Relaxed structures: La4NiGa3

One point defect at a time was put into La4NiGa3: La-on-Ni antisite; La vacancy (17-fold site). The perfect cell has 32 atoms. Its lattice was held, and the atoms relaxed.

A neutral La-on-Ni antisite in La4NiGa3 (Pmm2), 32-atom cell, relaxed in r2SCAN:
32
Lattice="0 -9.1987 0 8.6512 -4.5994 0 0 4.5994 10.6382" pbc="T T T"
La 3.108 -6.703 2.038
La 5.543 -2.104 2.038
La 0 -7.39 2.096
La 6.714 -7.081 2.068
La 1.937 -2.482 2.068
Ni 0 -4.788 2.978
Ni 4.394 -9.115 3.083
Ni 4.257 -4.516 3.083
Ga 6.506 -4.534 3.949
Ga 2.145 0.065 3.949
Ga 6.576 -9.351 4.222
Ga 2.075 -4.751 4.222
La 0 -2.234 4.796
La 4.426 -6.934 5.003
La 4.226 -2.335 5.003
La 0 2.138 5.076
La 6.479 -4.69 7.306
La 2.172 -0.09 7.306
La 6.5 -9.279 7.361
La 2.151 -4.68 7.361
Ga 0 -2.374 8.094
Ga 4.389 -6.989 8.167
Ga 4.262 -2.39 8.167
Ga 0 2.162 8.157
Ga 6.429 -2.422 9.635
Ga 2.222 2.178 9.635
Ga 6.561 -6.964 9.703
Ga 2.09 -2.365 9.703
La 0 4.408 10.315
La 4.228 -4.646 10.464
La 0 -0.089 10.507
La 4.423 -0.047 10.464

A neutral La-on-Ni antisite in La4NiGa3 (Pmm2), 32-atom cell, relaxed in PBEsol:
32
Lattice="0 -8.9664 0 8.4954 -4.4832 0 0 4.4832 10.5817" pbc="T T T"
La 3.059 -6.567 1.985
La 5.436 -2.084 1.985
La 0 -7.247 2.121
La 6.618 -6.848 2.05
La 1.877 -2.365 2.05
Ni 0 -4.624 2.899
Ni 4.29 -8.874 3.038
Ni 4.205 -4.391 3.038
Ga 6.414 -4.382 3.98
Ga 2.081 0.101 3.98
Ga 6.449 -9.112 4.169
Ga 2.046 -4.629 4.169
La 0 -2.198 4.836
La 4.377 -6.737 4.985
La 4.118 -2.254 4.985
La 0 2.13 5.097
La 6.353 -4.572 7.236
La 2.143 -0.088 7.236
La 6.38 -9.066 7.297
La 2.116 -4.583 7.297
Ga 0 -2.315 8.047
Ga 4.3 -6.826 8.122
Ga 4.196 -2.342 8.122
Ga 0 2.087 8.135
Ga 6.439 -6.798 9.64
Ga 6.317 -2.387 9.591
Ga 2.056 -2.315 9.64
Ga 2.179 2.096 9.591
La 0 4.293 10.29
La 4.158 -4.544 10.432
La 4.337 -0.061 10.432
La 0 -0.097 10.488

A neutral La vacancy (17-fold site) in La4NiGa3 (Pmm2), 32-atom cell, relaxed in r2SCAN:
{"group": "Fmm2", "cell": {"a": 9.199, "b": 17.302, "c": 21.276}, "sites": [["Ga", "8b", 0.25, 0.25, 0.1214], ["Ga", "8c", 0, 0.1266, 0.3247], ["Ga", "8c", 0, 0.127, 0.7973], ["Ga", "8d", 0.2496, 0, 0.1111], ["Ga", "16e", 0.2468, 0.1302, 0.5496], ["La", "4a", 0, 0, 0.5001], ["La", "8b", 0.25, 0.25, 0.2771], ["La", "8c", 0, 0.1252, 0.152], ["La", "8c", 0, 0.1255, 0.6526], ["La", "8c", 0, 0.2447, 0.495], ["La", "8d", 0.2355, 0, 0.268], ["La", "16e", 0.2169, 0.1118, 0.9081], ["Ni", "4a", 0, 0, 0.3771], ["Ni", "4a", 0, 0, 0.842], ["Ni", "8c", 0, 0.2415, 0.8678]]}

A neutral La vacancy (17-fold site) in La4NiGa3 (Pmm2), 32-atom cell, relaxed in PBEsol:
{"group": "Fmm2", "cell": {"a": 8.966, "b": 16.991, "c": 21.163}, "sites": [["Ga", "8b", 0.25, 0.25, 0.3788], ["Ga", "8c", 0, 0.1261, 0.679], ["Ga", "8c", 0, 0.1271, 0.2033], ["Ga", "8d", 0.2451, 0, 0.8879], ["Ga", "16e", 0.2482, 0.1294, 0.9506], ["La", "4a", 0, 0, 0.4991], ["La", "8b", 0.25, 0.25, 0.225], ["La", "8c", 0, 0.1247, 0.3473], ["La", "8c", 0, 0.127, 0.8427], ["La", "8c", 0, 0.2441, 0.5051], ["La", "8d", 0.238, 0, 0.733], ["La", "16e", 0.2201, 0.1125, 0.0919], ["Ni", "4a", 0, 0, 0.1548], ["Ni", "4a", 0, 0, 0.6237], ["Ni", "8c", 0, 0.2422, 0.1323]]}
